Relaxed structures: Fe3PdPt3Ni5

The amount of Cu in Fe3PdPt3Ni5 was varied, by putting it in place of one Ni atom (site 1 of 3) in cells of 24 and 12 atoms. In each cell the atoms and the lattice relaxed.

Cu substituting for Ni (site 1 of 3) in Fe3PdPt3Ni5 (Pmmm), 10% Cu, spin-polarized, relaxed in PBEsol:
24
Lattice="0 -3.686 3.726 0 -3.686 -3.726 10.8041 3.686 0" pbc="T T T"
Pd 0.002 -3.686 -1.863
Ni 3.798 -3.686 -1.863
Pt 8.786 -1.851 -1.863
Pt 2.024 -1.847 -1.863
Ni 5.394 -1.83 -1.863
Ni 7.028 0 -1.863
Pt 0.003 -5.529 0
Ni 3.783 -5.529 0
Fe 2.017 -3.686 0
Fe 5.384 -3.686 0.031
Fe 8.808 -3.686 0.016
Pt 0.003 -1.843 0
Ni 3.783 -1.843 0
Ni 7.017 -1.843 0
Fe 2.017 0 0
Fe 5.384 0 -0.031
Fe 8.808 0 -0.016
Ni 7.017 1.843 0
Pd 0.005 -3.686 1.863
Ni 3.771 -3.686 1.863
Ni 5.394 -1.856 1.863
Pt 2.024 -1.839 1.863
Pt 8.786 -1.835 1.863
Cu 7.003 0 1.863

Cu substituting for Ni (site 1 of 3) in Fe3PdPt3Ni5 (Pmmm), 20% Cu, spin-polarized, relaxed in PBEsol:
12
Lattice="0 3.6717 0 0 0 3.7369 10.8466 0 0" pbc="T T T"
Fe 2.026 0 0
Fe 5.385 0 0
Fe 8.863 0 0
Pt 0.009 1.836 0
Ni 3.794 1.836 0
Ni 7.042 1.836 0
Pd 0.006 0 1.868
Ni 3.796 0 1.868
Cu 7.043 0 1.868
Pt 2.031 1.836 1.868
Ni 5.408 1.836 1.868
Pt 8.829 1.836 1.868
